Relaxed structures: In2GaNAs2

Hydrostatic pressure was applied to In2GaNAs2. The atoms and the lattice relaxed at each pressure.

In2GaNAs2 (P3m1), unstable to distortion according to a learned potential, relaxed in PBE (VASP):
{"group": "P3m1", "cell": {"a": 4.016, "c": 10.064}, "sites": [["As", "1a", 0, 0, 0.0307], ["As", "1c", "2/3", "1/3", 0.6574], ["Ga", "1a", 0, 0, 0.2784], ["In", "1b", "1/3", "2/3", 0.5402], ["In", "1c", "2/3", "1/3", 0.9187], ["N", "1b", "1/3", "2/3", 0.3247]]}

In2GaNAs2 (P3m1), at 1.5 GPa, relaxed in PBE (VASP):
{"group": "P3m1", "cell": {"a": 3.973, "c": 10.019}, "sites": [["As", "1a", 0, 0, 0.0319], ["As", "1c", "2/3", "1/3", 0.658], ["Ga", "1a", 0, 0, 0.2789], ["In", "1b", "1/3", "2/3", 0.5394], ["In", "1c", "2/3", "1/3", 0.9181], ["N", "1b", "1/3", "2/3", 0.3237]]}

In2GaNAs2 (P3m1), at 3 GPa, relaxed in PBE (VASP):
{"group": "P3m1", "cell": {"a": 3.935, "c": 9.981}, "sites": [["As", "1a", 0, 0, 0.0331], ["As", "1c", "2/3", "1/3", 0.6585], ["Ga", "1a", 0, 0, 0.2793], ["In", "1b", "1/3", "2/3", 0.5387], ["In", "1c", "2/3", "1/3", 0.9176], ["N", "1b", "1/3", "2/3", 0.3228]]}

In2GaNAs2 (P3m1), at 4.5 GPa, relaxed in PBE (VASP):
{"group": "P3m1", "cell": {"a": 3.899, "c": 9.948}, "sites": [["As", "1a", 0, 0, 0.0342], ["As", "1c", "2/3", "1/3", 0.659], ["Ga", "1a", 0, 0, 0.2798], ["In", "1b", "1/3", "2/3", 0.5379], ["In", "1c", "2/3", "1/3", 0.9171], ["N", "1b", "1/3", "2/3", 0.322]]}

In2GaNAs2 (P3m1), at 6 GPa, relaxed in PBE (VASP):
{"group": "P3m1", "cell": {"a": 3.867, "c": 9.921}, "sites": [["As", "1a", 0, 0, 0.0353], ["As", "1c", "2/3", "1/3", 0.6594], ["Ga", "1a", 0, 0, 0.2801], ["In", "1b", "1/3", "2/3", 0.5372], ["In", "1c", "2/3", "1/3", 0.9166], ["N", "1b", "1/3", "2/3", 0.3214]]}
